Relaxed structures: MgCdZn2O4

In MgCdZn2O4, one Mg atom in 4 was replaced by Al or Bi. All runs used one cell of 32 atoms, in which the atoms and the lattice relaxed.

MgCdZn2O4 (P-42m), relaxed in r2SCAN+D3(BJ)-ATM+SOC (our DFT code):
{"group": "P-42m", "cell": {"a": 4.686, "c": 4.632}, "sites": [["Cd", "1d", 0.5, 0.5, 0], ["Mg", "1a", 0, 0, 0], ["O", "4n", 0.2319, 0.2319, 0.2661], ["Zn", "2f", 0, 0.5, 0.5]]}

MgCdZn2O4 (P-42m), relaxed in HSE06 (our DFT code):
{"group": "P-42m", "cell": {"a": 4.701, "c": 4.668}, "sites": [["Cd", "1d", 0.5, 0.5, 0], ["Mg", "1a", 0, 0, 0], ["O", "4n", 0.2328, 0.2328, 0.2645], ["Zn", "2f", 0, 0.5, 0.5]]}

MgCdZn2O4 (P-42m), relaxed in PBEsol+D3 (SIESTA):
{"group": "P-42m", "cell": {"a": 4.671, "c": 4.661}, "sites": [["Cd", "1d", 0.5, 0.5, 0], ["Mg", "1a", 0, 0, 0], ["O", "4n", 0.2329, 0.2329, 0.2673], ["Zn", "2f", 0, 0.5, 0.5]]}

Al substituting for Mg in MgCdZn2O4 (P-42m), 1 in 4, relaxed in r2SCAN (our DFT code):
{"group": "I-42m", "cell": {"a": 9.424, "c": 9.196}, "sites": [["Al", "2a", 0, 0, 0], ["Cd", "8i", 0.2487, 0.2487, 0.4988], ["Mg", "2b", 0, 0, 0.5], ["Mg", "4c", 0, 0.5, 0], ["O", "8i", 0.1066, 0.1066, 0.8808], ["O", "8i", 0.115, 0.115, 0.3646], ["O", "16j", 0.1152, 0.3818, 0.6339], ["Zn", "16j", 0.0019, 0.2499, 0.248]]}

Al substituting for Mg in MgCdZn2O4 (P-42m), 1 in 4, relaxed in PBEsol (our DFT code):
{"group": "I-42m", "cell": {"a": 9.4, "c": 9.212}, "sites": [["Al", "2a", 0, 0, 0], ["Cd", "8i", 0.2487, 0.2487, 0.4991], ["Mg", "2b", 0, 0, 0.5], ["Mg", "4c", 0, 0.5, 0], ["O", "8i", 0.1071, 0.1071, 0.8802], ["O", "8i", 0.1156, 0.1156, 0.3645], ["O", "16j", 0.1154, 0.3814, 0.6342], ["Zn", "16j", 0.002, 0.2499, 0.248]]}

Al substituting for Mg in MgCdZn2O4 (P-42m), 1 in 4, relaxed in r2SCAN+D3(BJ)-ATM+SOC (our DFT code):
{"group": "I-42m", "cell": {"a": 9.402, "c": 9.168}, "sites": [["Al", "2a", 0, 0, 0], ["Cd", "8i", 0.2486, 0.2486, 0.4987], ["Mg", "2b", 0, 0, 0.5], ["Mg", "4c", 0, 0.5, 0], ["O", "8i", 0.1066, 0.1066, 0.8807], ["O", "8i", 0.1149, 0.1149, 0.3644], ["O", "16j", 0.1152, 0.3819, 0.6339], ["Zn", "16j", 0.0017, 0.2499, 0.2479]]}

Al substituting for Mg in MgCdZn2O4 (P-42m), 1 in 4, relaxed in HSE06 (VASP):
{"group": "I-42m", "cell": {"a": 9.464, "c": 9.256}, "sites": [["Al", "2a", 0, 0, 0], ["Cd", "8i", 0.2489, 0.2489, 0.4996], ["Mg", "2b", 0, 0, 0.5], ["Mg", "4c", 0, 0.5, 0], ["O", "8i", 0.1065, 0.1065, 0.8816], ["O", "8i", 0.1154, 0.1154, 0.3658], ["O", "16j", 0.115, 0.382, 0.6332], ["Zn", "16j", 0.0023, 0.2499, 0.2483]]}

Al substituting for Mg in MgCdZn2O4 (P-42m), 1 in 4, relaxed in PBEsol+D3 (SIESTA):
{"group": "I-42m", "cell": {"a": 9.394, "c": 9.183}, "sites": [["Al", "2a", 0, 0, 0], ["Cd", "8i", 0.2482, 0.2482, 0.4992], ["Mg", "2b", 0, 0, 0.5], ["Mg", "4c", 0, 0.5, 0], ["O", "8i", 0.1078, 0.1078, 0.8792], ["O", "8i", 0.1155, 0.1155, 0.3636], ["O", "16j", 0.1151, 0.3809, 0.6346], ["Zn", "16j", 0.0021, 0.25, 0.2471]]}

Bi substituting for Mg in MgCdZn2O4 (P-42m), 1 in 4, relaxed in r2SCAN (our DFT code):
{"group": "I-42m", "cell": {"a": 9.522, "c": 9.404}, "sites": [["Bi", "2a", 0, 0, 0], ["Cd", "8i", 0.2437, 0.2437, 0.5033], ["Mg", "2b", 0, 0, 0.5], ["Mg", "4c", 0, 0.5, 0], ["O", "8i", 0.1141, 0.1141, 0.3647], ["O", "8i", 0.1305, 0.1305, 0.8513], ["O", "16j", 0.1128, 0.3827, 0.1307], ["Zn", "16j", 0.0023, 0.257, 0.2571]]}

Bi substituting for Mg in MgCdZn2O4 (P-42m), 1 in 4, relaxed in PBEsol (our DFT code):
{"group": "I-42m", "cell": {"a": 9.496, "c": 9.416}, "sites": [["Bi", "2a", 0, 0, 0], ["Cd", "8i", 0.2437, 0.2437, 0.5032], ["Mg", "2b", 0, 0, 0.5], ["Mg", "4c", 0, 0.5, 0], ["O", "8i", 0.1145, 0.1145, 0.3645], ["O", "8i", 0.1306, 0.1306, 0.8517], ["O", "16j", 0.1135, 0.3824, 0.1311], ["Zn", "16j", 0.0025, 0.2567, 0.2569]]}

Bi substituting for Mg in MgCdZn2O4 (P-42m), 1 in 4, relaxed in r2SCAN+D3(BJ)-ATM+SOC (our DFT code):
{"group": "I-42m", "cell": {"a": 9.486, "c": 9.394}, "sites": [["Bi", "2a", 0, 0, 0], ["Cd", "8i", 0.2447, 0.2447, 0.5034], ["Mg", "2b", 0, 0, 0.5], ["Mg", "4c", 0, 0.5, 0], ["O", "8i", 0.1145, 0.1145, 0.3656], ["O", "8i", 0.1312, 0.1312, 0.849], ["O", "16j", 0.1125, 0.3827, 0.1306], ["Zn", "16j", 0.0026, 0.257, 0.2575]]}

Bi substituting for Mg in MgCdZn2O4 (P-42m), 1 in 4, relaxed in HSE06 (VASP):
{"group": "I-42m", "cell": {"a": 9.561, "c": 9.462}, "sites": [["Bi", "2a", 0, 0, 0], ["Cd", "8i", 0.2441, 0.2441, 0.503], ["Mg", "2b", 0, 0, 0.5], ["Mg", "4c", 0, 0.5, 0], ["O", "8i", 0.1143, 0.1143, 0.3658], ["O", "8i", 0.1296, 0.1296, 0.8528], ["O", "16j", 0.1131, 0.3828, 0.1299], ["Zn", "16j", 0.0021, 0.2569, 0.2569]]}

Bi substituting for Mg in MgCdZn2O4 (P-42m), 1 in 4, relaxed in PBEsol+D3 (SIESTA):
{"group": "I-42m", "cell": {"a": 9.464, "c": 9.415}, "sites": [["Bi", "2a", 0, 0, 0], ["Cd", "8i", 0.2422, 0.2422, 0.5034], ["Mg", "2b", 0, 0, 0.5], ["Mg", "4c", 0, 0.5, 0], ["O", "8i", 0.1136, 0.1136, 0.3631], ["O", "8i", 0.1332, 0.1332, 0.8501], ["O", "16j", 0.1131, 0.3819, 0.131], ["Zn", "16j", 0.0023, 0.2572, 0.2573]]}
